CoAg3Cu4 (Pmm2)

This crystal was modelled from NiAg3Cu4 (Pmm2; itself made from Cu by substitution) by replacing Ni by Co.

How was it computed?
The geometry is from PBEsol (VASP, 500 eV cutoff) under symmetry constraints. Single-point runs followed with r2SCAN (VASP). Values from the machine-learned potential PET-OMat-S follow a separate relaxation.

Computing times, on virtual CPUs of a shared Intel Xeon server
Method | k-points | One run
PBEsol (VASP) | 10×10×5 | 4.1 min on 4 CPUs
r2SCAN (VASP) | 10×10×5 | 6 min on 12 CPUs
PET-OMat-S | n/a | under 1 s on 1 CPU
One run is the wall time to compute the 8-atom cell from scratch, at fixed geometry with those k-points, plus any analysis of its bands, orbitals and charges, which differs between methods.

The density of states is a broadened average over interpolated bands, and can be 20% or more from the value at the Fermi level itself. Bulk CoAg3Cu4 was computed with parallel spins. At its relaxed geometry under PBEsol, one antiparallel start ends within 15 meV per magnetic atom, so the true order is left open.

What does the calculation predict?
Property | Method and value
Formation energy (eV/atom) | PBEsol gives 0.207, PET-OMat-S gives 0.203
Spin moment per atom (μB) | PBEsol gives 0.14, r2SCAN gives 0.23
Volume per atom (Å³) | PBEsol gives 13.30, PET-OMat-S gives 14.01
Bulk modulus (GPa) | PET-OMat-S gives 115
Density of states at E_F (states/eV per atom) | PBEsol gives 0.67, r2SCAN gives 0.33

It has no band gap in PBEsol.

What is known of its stability?
At 0 K, PET-OMat-S finds no imaginary vibration in a supercell of 32 atoms. In PBEsol it is unstable against its elements.

Where are the atoms?
The crystal is orthorhombic (Pmm2). Its primitive cell in extended XYZ format, in Å:
8
Lattice="3.8054 0 0 0 3.7267 0 0 0 7.505" pbc="T T T"
Co 0 1.863 5.737
Cu 0 0 7.472
Cu 1.903 1.863 7.49
Cu 0 0 3.809
Cu 1.903 0 1.764
Ag 1.903 0 5.707
Ag 1.903 1.863 3.748
Ag 0 1.863 1.798